Computed properties of Al2VSbO8 (P3m1)

Al2VSbO8 was built from AlPO4 (P63mc) by replacing P by V, then making a 1 + 1 superlattice of V and Sb (0001) planes.

How was it computed?
Structure relaxed by PBE in the program VASP. Also run on that structure: the hybrid HSE06 (VASP). Relaxed separately: the machine-learned potential PET-OMat-S.

Computing times, on virtual CPUs of a shared server
Method | k-points | One run
PBE (VASP) | 5×5×3 | 3 min on 1 CPU
MS2 (VASP) | 5×5×3 | 7.2 min on 1 CPU
HSE06 (VASP) | 3×3×2 | 12 min on 2 CPUs
PET-OMat-S | n/a | under 1 s on 1 CPU
One run is the wall time to compute the 12-atom cell from scratch, at fixed geometry with those k-points, plus any analysis of its bands, orbitals and charges, which differs between methods.

A machine-learned potential finds that this structure, once disturbed, distorts and gains at least 29 meV per atom.

Where are the atoms?
data_Al2VSbO8
_symmetry_space_group_name_H-M 'P3m1'
_symmetry_Int_Tables_number 156
_cell_length_a 5.786
_cell_length_b 5.786
_cell_length_c 9.424
_cell_angle_alpha 90
_cell_angle_beta 90
_cell_angle_gamma 120
loop_
_atom_site_label
_atom_site_fract_x
_atom_site_fract_y
_atom_site_fract_z
O1 0.0054 0.5027 0.4949
O2 0.0106 0.5053 0.0063
O3 0.3333 0.6667 0.2575
O4 0.6667 0.3333 0.7372
Al1 0.3333 0.6667 0.0703
Al2 0.6667 0.3333 0.5517
Sb1 0.6667 0.3333 0.9348
V1 0.3333 0.6667 0.4385

What does the calculation predict?
Band gap (eV): PBE gives 2.92, HSE06 gives 4.67
Formation energy (eV/atom): PBE gives −2.253
Volume per atom (Å³): PBE gives 22.77, PET-OMat-S gives 22.91
Harmonic-mean electron mass (m_e): PBE gives 0.972
Harmonic-mean hole mass (m_e): PBE gives 1.97

In PBE the gap is direct; the valence edge is mainly O p; the conduction edge is mainly Sb s, O p and O s.

What is known of its stability?
At 0 K, PET-OMat-S finds it unstable, with imaginary vibration at the zone centre (down to 136i cm⁻¹).